Relaxed structures: MoN

In MoN, every Mo atom was replaced by Ti or Hf. Each began in the structure of MoN, and the atoms and the lattice relaxed within its symmetry.

TiN (P63/mmc), held on the lattice of MoN, relaxed in PBEsol (VASP):
{"group": "P6_3/mmc", "cell": {"a": 2.895, "c": 5.441}, "sites": [["N", "2a", 0, 0, 0], ["Ti", "2c", "1/3", "2/3", 0.25]]}
